Relaxed structures: Mg3ZnSe4

Hydrostatic pressure was applied to Mg3ZnSe4. The atoms and the lattice relaxed at each pressure.

Mg3ZnSe4 (R-3m), relaxed in r2SCAN (VASP):
{"group": "R-3m", "cell": {"a": 3.84, "c": 37.599}, "sites": [["Mg", "3b", 0, 0, 0.5], ["Mg", "6c", 0, 0, 0.2508], ["Se", "6c", 0, 0, 0.1246], ["Se", "6c", 0, 0, 0.3733], ["Zn", "3a", 0, 0, 0]]}

Mg3ZnSe4 (R-3m), relaxed in BLYP (Quantum ESPRESSO):
{"group": "R-3m", "cell": {"a": 3.934, "c": 38.494}, "sites": [["Mg", "3b", 0, 0, 0.5], ["Mg", "6c", 0, 0, 0.2504], ["Se", "6c", 0, 0, 0.1248], ["Se", "6c", 0, 0, 0.374], ["Zn", "3a", 0, 0, 0]]}

Mg3ZnSe4 (R-3m), relaxed in mBEEF (VASP):
{"group": "R-3m", "cell": {"a": 3.84, "c": 37.582}, "sites": [["Mg", "3b", 0, 0, 0.5], ["Mg", "6c", 0, 0, 0.2506], ["Se", "6c", 0, 0, 0.1247], ["Se", "6c", 0, 0, 0.3737], ["Zn", "3a", 0, 0, 0]]}

Mg3ZnSe4 (R-3m), at 2.5 GPa, relaxed in r2SCAN (VASP):
{"group": "R-3m", "cell": {"a": 3.798, "c": 37.192}, "sites": [["Mg", "3b", 0, 0, 0.5], ["Mg", "6c", 0, 0, 0.2507], ["Se", "6c", 0, 0, 0.1246], ["Se", "6c", 0, 0, 0.3734], ["Zn", "3a", 0, 0, 0]]}

Mg3ZnSe4 (R-3m), at 2.5 GPa, relaxed in PBEsol (VASP):
{"group": "R-3m", "cell": {"a": 3.781, "c": 37.037}, "sites": [["Mg", "3b", 0, 0, 0.5], ["Mg", "6c", 0, 0, 0.2509], ["Se", "6c", 0, 0, 0.1245], ["Se", "6c", 0, 0, 0.3729], ["Zn", "3a", 0, 0, 0]]}

Mg3ZnSe4 (R-3m), at 2.5 GPa, relaxed in mBEEF (VASP):
{"group": "R-3m", "cell": {"a": 3.796, "c": 37.113}, "sites": [["Mg", "3b", 0, 0, 0.5], ["Mg", "6c", 0, 0, 0.2505], ["Se", "6c", 0, 0, 0.1247], ["Se", "6c", 0, 0, 0.3737], ["Zn", "3a", 0, 0, 0]]}

Mg3ZnSe4 (R-3m), at 5 GPa, relaxed in r2SCAN (VASP):
{"group": "R-3m", "cell": {"a": 3.761, "c": 36.83}, "sites": [["Mg", "3b", 0, 0, 0.5], ["Mg", "6c", 0, 0, 0.2507], ["Se", "6c", 0, 0, 0.1246], ["Se", "6c", 0, 0, 0.3734], ["Zn", "3a", 0, 0, 0]]}

Mg3ZnSe4 (R-3m), at 5 GPa, relaxed in PBEsol (VASP):
{"group": "R-3m", "cell": {"a": 3.744, "c": 36.67}, "sites": [["Mg", "3b", 0, 0, 0.5], ["Mg", "6c", 0, 0, 0.2508], ["Se", "6c", 0, 0, 0.1245], ["Se", "6c", 0, 0, 0.373], ["Zn", "3a", 0, 0, 0]]}

Mg3ZnSe4 (R-3m), at 5 GPa, relaxed in mBEEF (VASP):
{"group": "R-3m", "cell": {"a": 3.759, "c": 36.746}, "sites": [["Mg", "3b", 0, 0, 0.5], ["Mg", "6c", 0, 0, 0.2505], ["Se", "6c", 0, 0, 0.1247], ["Se", "6c", 0, 0, 0.3738], ["Zn", "3a", 0, 0, 0]]}

Mg3ZnSe4 (R-3m), at 7.5 GPa, relaxed in r2SCAN (VASP):
{"group": "R-3m", "cell": {"a": 3.728, "c": 36.513}, "sites": [["Mg", "3b", 0, 0, 0.5], ["Mg", "6c", 0, 0, 0.2507], ["Se", "6c", 0, 0, 0.1246], ["Se", "6c", 0, 0, 0.3735], ["Zn", "3a", 0, 0, 0]]}

Mg3ZnSe4 (R-3m), at 7.5 GPa, relaxed in PBEsol (VASP):
{"group": "R-3m", "cell": {"a": 3.711, "c": 36.347}, "sites": [["Mg", "3b", 0, 0, 0.5], ["Mg", "6c", 0, 0, 0.2508], ["Se", "6c", 0, 0, 0.1246], ["Se", "6c", 0, 0, 0.3731], ["Zn", "3a", 0, 0, 0]]}

Mg3ZnSe4 (R-3m), at 7.5 GPa, relaxed in mBEEF (VASP):
{"group": "R-3m", "cell": {"a": 3.719, "c": 36.517}, "sites": [["Mg", "3b", 0, 0, 0.5], ["Mg", "6c", 0, 0, 0.2505], ["Se", "6c", 0, 0, 0.1247], ["Se", "6c", 0, 0, 0.3738], ["Zn", "3a", 0, 0, 0]]}

Mg3ZnSe4 (R-3m), at 10 GPa, relaxed in r2SCAN (VASP):
{"group": "R-3m", "cell": {"a": 3.698, "c": 36.222}, "sites": [["Mg", "3b", 0, 0, 0.5], ["Mg", "6c", 0, 0, 0.2506], ["Se", "6c", 0, 0, 0.1246], ["Se", "6c", 0, 0, 0.3735], ["Zn", "3a", 0, 0, 0]]}

Mg3ZnSe4 (R-3m), at 10 GPa, relaxed in PBEsol (VASP):
{"group": "R-3m", "cell": {"a": 3.682, "c": 36.056}, "sites": [["Mg", "3b", 0, 0, 0.5], ["Mg", "6c", 0, 0, 0.2508], ["Se", "6c", 0, 0, 0.1246], ["Se", "6c", 0, 0, 0.3731], ["Zn", "3a", 0, 0, 0]]}

Mg3ZnSe4 (R-3m), at 10 GPa, relaxed in BLYP (Quantum ESPRESSO):
{"group": "R-3m", "cell": {"a": 3.762, "c": 36.809}, "sites": [["Mg", "3b", 0, 0, 0.5], ["Mg", "6c", 0, 0, 0.2503], ["Se", "6c", 0, 0, 0.1248], ["Se", "6c", 0, 0, 0.3741], ["Zn", "3a", 0, 0, 0]]}

Mg3ZnSe4 (R-3m), at 10 GPa, relaxed in mBEEF (VASP):
{"group": "R-3m", "cell": {"a": 3.689, "c": 36.262}, "sites": [["Mg", "3b", 0, 0, 0.5], ["Mg", "6c", 0, 0, 0.2505], ["Se", "6c", 0, 0, 0.1247], ["Se", "6c", 0, 0, 0.3739], ["Zn", "3a", 0, 0, 0]]}
